Magnetic moments of Sc2Cr2O7 (I41/amd)

The starting structure is that of Ho2V2O7 (Fd-3m), with V replaced by Cr, and Ho replaced by Sc.

VASP relaxed the atoms and the lattice in PBE+U, with PBE PAW potentials (O, Sc_sv, Cr_pv), a 520 eV cutoff, Gaussian smearing of 0.05 eV, U = 3.7 eV on Cr d and 4×4×4 k-points along the computed cell's own vectors. r2SCAN was run once at that geometry, with no U, from the same starting spins. Its potential for Cr has the 3p shell in the core. The spins are collinear and spin–orbit coupling is left out, so no moment has an orbital part. An atom's moment is the part within a sphere round it, so the atoms' moments needn't add up to the cell's. In a test, such moments on V to Ni lay typically 0.2 to 0.4 μB from measured ordered moments. In a test, a search of spin orders like the one below ended with antiparallel spins for three in four known antiferromagnets, and with parallel ones for seven in eight ferromagnets.

Computing times, on virtual CPUs of a shared Intel Xeon server
Method | k-points | Work | Runs | Total CPU time
PBE+U (VASP) | 4×4×4 | 1 cell of 22 atoms, relaxed | 7 | 2.2 h
r2SCAN (VASP) | 4×4×4 | 1 cell of 22 atoms, fixed geometry | 1 | 65 min
A total includes any relaxation, mostly from another method's geometry, and further runs for band edges, spin states, other properties or references, whose cells and meshes can differ.

A machine-learned potential finds that the relaxed structure, once disturbed, distorts and gains about 5 meV per atom or more. The relaxed crystal lies within 0.1 Å of the higher symmetry Fd-3m. In a test of crystals so near a higher symmetry, about one in twenty had stopped over 1 meV per atom short of its minimum. The PBE+U formation energy is against the pure elements, each relaxed by the same method but with no U on Cr. It includes the fitted corrections of Wang et al. (2021) that the Materials Project uses: −0.687 eV for each O and −1.999 eV for each Cr. In a test on known compounds, such values lay typically 0.05 eV per atom from measured enthalpies, and over 0.18 in one case of ten. It doesn't show whether the crystal is stable against other compounds.

The crystal is tetragonal (I41/amd). Its 22-atom cell in fractional coordinates:
a, b, c = 6.89, 6.893, 6.893 Å; α, β, γ = 59.97°, 60.01°, 60.01°
O 0.25 0.25 0.25
O 0.7066 0.2934 0.2934
O 0.7131 0.2869 0.7131
O 0.2869 0.2869 0.7131
O 0.2869 0.7131 0.2869
O 0.7131 0.7131 0.2869
O 0.9566 0.5434 0.5434
O 0.2934 0.7066 0.7066
O 0.5369 0.9631 0.5369
O 0.5369 0.5369 0.9631
O 0.9631 0.9631 0.5369
O 0.9631 0.5369 0.9631
O 0.5434 0.9566 0.9566
O 0 0 0
Sc 0.125 0.125 0.125
Sc 0.625 0.125 0.125
Sc 0.125 0.625 0.125
Sc 0.125 0.125 0.625
Cr 0.625 0.125 0.625
Cr 0.625 0.625 0.125
Cr 0.125 0.625 0.625
Cr 0.625 0.625 0.625

Spin moments in μB, in the same order of atoms:
PBE+U: 0.00 −0.06 0.00 0.00 0.00 0.00 0.06 0.06 0.00 0.00 0.00 0.00 −0.06 0.00 0.00 0.00 0.00 0.00 2.07 2.07 −2.07 −2.07
r2SCAN: 0.00 −0.09 0.00 0.00 0.00 0.00 0.09 0.09 0.00 0.00 0.00 0.00 −0.09 0.00 0.01 0.01 −0.01 −0.01 2.07 2.07 −2.07 −2.07

Property | Method and value
Net spin moment of the 22-atom cell | PBE+U gives 0.00 μB, r2SCAN gives 0.01 μB
Formation energy | PBE+U gives −2.844 eV/atom
Volume | PBE+U gives 10.52 Å³ per atom

In PBE+U the state given has antiparallel spins that cancel, and a gap at the computed k-points. Its spins started with sizes of 4 μB on Cr. The crystal was first relaxed from a start with parallel spins, and two other patterns of signs were then tried at that geometry. The lower lay 177 meV per atom of Cr below the first state, so it was relaxed in its turn and is the one given. The first had parallel spins, with a net moment of 8.00 μB for this cell. An order that wasn't tried may lie lower. The relaxation kept the symmetry of the atoms and their starting spins. Any distortions of under 0.02 Å were then averaged out. The crystal started in the space group Fd-3m and ended in I41/amd. That change may belong to this one state at 0 K, and need not be seen in a sample.